Relaxed structures: ReSSe

Hydrostatic pressure was applied to ReSSe. The atoms and the lattice relaxed at each pressure.

ReSSe (P63mc), at 1 GPa, relaxed in PBE+D3(BJ) (GPAW):
{"group": "P6_3mc", "cell": {"a": 3.114, "c": 12.472}, "sites": [["Re", "2b", "1/3", "2/3", 0.7582], ["S", "2b", "1/3", "2/3", 0.3812], ["Se", "2b", "1/3", "2/3", 0.1106]]}

ReSSe (P63mc), at 4 GPa, relaxed in PBE+D3(BJ) (GPAW):
{"group": "P6_3mc", "cell": {"a": 3.078, "c": 12.217}, "sites": [["Re", "2b", "1/3", "2/3", 0.758], ["S", "2b", "1/3", "2/3", 0.3852], ["Se", "2b", "1/3", "2/3", 0.1068]]}
